Relaxed structures: TiSnPtSe6

Hydrostatic pressure was applied to TiSnPtSe6. The atoms and the lattice relaxed at each pressure.

TiSnPtSe6 (P312), relaxed in optB86b-vdW (VASP):
{"group": "P312", "cell": {"a": 6.433, "c": 6.014}, "sites": [["Pt", "1c", "1/3", "2/3", 0], ["Se", "6l", 0.0228, 0.3392, 0.2497], ["Sn", "1e", "2/3", "1/3", 0], ["Ti", "1a", 0, 0, 0]]}

TiSnPtSe6 (P312), relaxed in r2SCAN+rVV10+SOC (our DFT code):
{"group": "P312", "cell": {"a": 6.398, "c": 6.152}, "sites": [["Pt", "1c", "1/3", "2/3", 0], ["Se", "6l", 0.0216, 0.341, 0.2416], ["Sn", "1e", "2/3", "1/3", 0], ["Ti", "1a", 0, 0, 0]]}

TiSnPtSe6 (P312), relaxed in optB88-vdW (CP2K):
{"group": "P312", "cell": {"a": 6.524, "c": 6.107}, "sites": [["Pt", "1c", "1/3", "2/3", 0], ["Se", "6l", 0.024, 0.3386, 0.2468], ["Sn", "1e", "2/3", "1/3", 0], ["Ti", "1a", 0, 0, 0]]}

TiSnPtSe6 (P312), at 1.5 GPa, relaxed in r2SCAN+rVV10 (our DFT code):
{"group": "P312", "cell": {"a": 6.361, "c": 5.929}, "sites": [["Pt", "1c", "1/3", "2/3", 0], ["Se", "6l", 0.0203, 0.34, 0.2509], ["Sn", "1e", "2/3", "1/3", 0], ["Ti", "1a", 0, 0, 0]]}

TiSnPtSe6 (P312), at 1.5 GPa, relaxed in rVV10 (our DFT code):
{"group": "P312", "cell": {"a": 6.557, "c": 5.696}, "sites": [["Pt", "1c", "1/3", "2/3", 0], ["Se", "6l", 0.0228, 0.3372, 0.2612], ["Sn", "1e", "2/3", "1/3", 0], ["Ti", "1a", 0, 0, 0]]}

TiSnPtSe6 (P312), at 1.5 GPa, relaxed in optB86b-vdW (VASP):
{"group": "P312", "cell": {"a": 6.445, "c": 5.681}, "sites": [["Pt", "1c", "1/3", "2/3", 0], ["Se", "6l", 0.0227, 0.338, 0.261], ["Sn", "1e", "2/3", "1/3", 0], ["Ti", "1a", 0, 0, 0]]}

TiSnPtSe6 (P312), at 1.5 GPa, relaxed in r2SCAN+rVV10+SOC (our DFT code):
{"group": "P312", "cell": {"a": 6.364, "c": 5.925}, "sites": [["Pt", "1c", "1/3", "2/3", 0], ["Se", "6l", 0.0204, 0.3401, 0.2509], ["Sn", "1e", "2/3", "1/3", 0], ["Ti", "1a", 0, 0, 0]]}

TiSnPtSe6 (P312), at 1.5 GPa, relaxed in SCAN+rVV10 (VASP):
{"group": "P312", "cell": {"a": 6.358, "c": 5.943}, "sites": [["Pt", "1c", "1/3", "2/3", 0], ["Se", "6l", 0.023, 0.342, 0.2491], ["Sn", "1e", "2/3", "1/3", 0], ["Ti", "1a", 0, 0, 0]]}

TiSnPtSe6 (P312), at 1.5 GPa, relaxed in optB88-vdW (CP2K):
{"group": "P312", "cell": {"a": 6.5, "c": 5.856}, "sites": [["Pt", "1c", "1/3", "2/3", 0], ["Se", "6l", 0.023, 0.3377, 0.2563], ["Sn", "1e", "2/3", "1/3", 0], ["Ti", "1a", 0, 0, 0]]}

TiSnPtSe6 (P312), at 3 GPa, relaxed in r2SCAN+rVV10 (our DFT code):
{"group": "P312", "cell": {"a": 6.341, "c": 5.755}, "sites": [["Pt", "1c", "1/3", "2/3", 0], ["Se", "6l", 0.0194, 0.3392, 0.2578], ["Sn", "1e", "2/3", "1/3", 0], ["Ti", "1a", 0, 0, 0]]}

TiSnPtSe6 (P312), at 3 GPa, relaxed in rVV10 (our DFT code):
{"group": "P312", "cell": {"a": 6.523, "c": 5.583}, "sites": [["Pt", "1c", "1/3", "2/3", 0], ["Se", "6l", 0.0216, 0.3364, 0.2665], ["Sn", "1e", "2/3", "1/3", 0], ["Ti", "1a", 0, 0, 0]]}

TiSnPtSe6 (P312), at 3 GPa, relaxed in optB86b-vdW (VASP):
{"group": "P312", "cell": {"a": 6.415, "c": 5.55}, "sites": [["Pt", "1c", "1/3", "2/3", 0], ["Se", "6l", 0.0215, 0.3371, 0.2672], ["Sn", "1e", "2/3", "1/3", 0], ["Ti", "1a", 0, 0, 0]]}

TiSnPtSe6 (P312), at 3 GPa, relaxed in r2SCAN+rVV10+SOC (our DFT code):
{"group": "P312", "cell": {"a": 6.343, "c": 5.754}, "sites": [["Pt", "1c", "1/3", "2/3", 0], ["Se", "6l", 0.0196, 0.3393, 0.2578], ["Sn", "1e", "2/3", "1/3", 0], ["Ti", "1a", 0, 0, 0]]}

TiSnPtSe6 (P312), at 3 GPa, relaxed in SCAN+rVV10 (VASP):
{"group": "P312", "cell": {"a": 6.342, "c": 5.745}, "sites": [["Pt", "1c", "1/3", "2/3", 0], ["Se", "6l", 0.022, 0.3412, 0.2567], ["Sn", "1e", "2/3", "1/3", 0], ["Ti", "1a", 0, 0, 0]]}

TiSnPtSe6 (P312), at 3 GPa, relaxed in optB88-vdW (CP2K):
{"group": "P312", "cell": {"a": 6.491, "c": 5.662}, "sites": [["Pt", "1c", "1/3", "2/3", 0], ["Se", "6l", 0.0225, 0.3369, 0.2632], ["Sn", "1e", "2/3", "1/3", 0], ["Ti", "1a", 0, 0, 0]]}

TiSnPtSe6 (P312), at 6 GPa, relaxed in rVV10 (our DFT code):
{"group": "P312", "cell": {"a": 6.468, "c": 5.408}, "sites": [["Pt", "1c", "1/3", "2/3", 0], ["Se", "6l", 0.0201, 0.3347, 0.275], ["Sn", "1e", "2/3", "1/3", 0], ["Ti", "1a", 0, 0, 0]]}

TiSnPtSe6 (P312), at 6 GPa, relaxed in optB86b-vdW (VASP):
{"group": "P312", "cell": {"a": 6.367, "c": 5.355}, "sites": [["Pt", "1c", "1/3", "2/3", 0], ["Se", "6l", 0.0198, 0.3351, 0.2769], ["Sn", "1e", "2/3", "1/3", 0], ["Ti", "1a", 0, 0, 0]]}

TiSnPtSe6 (P312), at 6 GPa, relaxed in r2SCAN+rVV10+SOC (our DFT code):
{"group": "P312", "cell": {"a": 6.291, "c": 5.563}, "sites": [["Pt", "1c", "1/3", "2/3", 0], ["Se", "6l", 0.0179, 0.3378, 0.2665], ["Sn", "1e", "2/3", "1/3", 0], ["Ti", "1a", 0, 0, 0]]}

TiSnPtSe6 (P312), at 6 GPa, relaxed in optB88-vdW (CP2K):
{"group": "P312", "cell": {"a": 6.437, "c": 5.465}, "sites": [["Pt", "1c", "1/3", "2/3", 0], ["Se", "6l", 0.0206, 0.3354, 0.2723], ["Sn", "1e", "2/3", "1/3", 0], ["Ti", "1a", 0, 0, 0]]}
